Relaxed structures: NiTe2

One point defect at a time was put into NiTe2: Ni vacancy; Te vacancy; Ni-on-Te antisite. The perfect cell has 24 atoms. Its lattice was held, and the atoms relaxed.

NiTe2 (Pa-3), relaxed in PBEsol (VASP):
{"group": "Pa-3", "cell": {"a": 6.31}, "sites": [["Ni", "4b", 0, 0, 0.5], ["Te", "8c", 0.1366, 0.1366, 0.1366]]}

A neutral Ni vacancy in NiTe2 (Pa-3), 24-atom cell, relaxed in PBEsol (VASP):
{"group": "R-3", "cell": {"a": 8.924, "c": 21.86}, "sites": [["Ni", "3b", 0, 0, 0.5], ["Ni", "9d", 0, 0.5, 0.5], ["Ni", "9e", 0, 0.5, 0], ["Te", "6c", 0, 0, 0.1795], ["Te", "6c", 0, 0, 0.3172], ["Te", "18f", 0.0112, 0.7567, 0.4389], ["Te", "18f", 0.0147, 0.7554, 0.94]]}

A neutral Te vacancy in NiTe2 (Pa-3), 24-atom cell, relaxed in PBEsol (VASP):
{"group": "R3", "cell": {"a": 8.924, "c": 21.86}, "sites": [["Ni", "3a", 0, 0, 0.4995], ["Ni", "3a", 0, 0, 0.9989], ["Ni", "9b", 0.0007, 0.5008, 0.9984], ["Ni", "9b", 0.1734, 0.3503, 0.834], ["Te", "3a", 0, 0, 0.1847], ["Te", "3a", 0, 0, 0.3188], ["Te", "3a", 0, 0, 0.689], ["Te", "9b", 0.015, 0.7595, 0.9358], ["Te", "9b", 0.0252, 0.7547, 0.4404], ["Te", "9b", 0.0893, 0.4101, 0.7283], ["Te", "9b", 0.0903, 0.4118, 0.2265]]}

A neutral Ni-on-Te antisite in NiTe2 (Pa-3), 24-atom cell, spin-polarized, relaxed in PBEsol (VASP):
{"group": "R3", "cell": {"a": 8.924, "c": 21.86}, "sites": [["Ni", "3a", 0, 0, 0.5002], ["Ni", "3a", 0, 0, 0.811], ["Ni", "3a", 0, 0, 0.9989], ["Ni", "9b", 0.1653, 0.3393, 0.8333], ["Ni", "9b", 0.1672, 0.8324, 0.3323], ["Te", "3a", 0, 0, 0.1839], ["Te", "3a", 0, 0, 0.3187], ["Te", "3a", 0, 0, 0.696], ["Te", "9b", 0.0132, 0.7607, 0.9357], ["Te", "9b", 0.0303, 0.7544, 0.4408], ["Te", "9b", 0.0884, 0.413, 0.7279], ["Te", "9b", 0.0916, 0.4111, 0.2271]]}
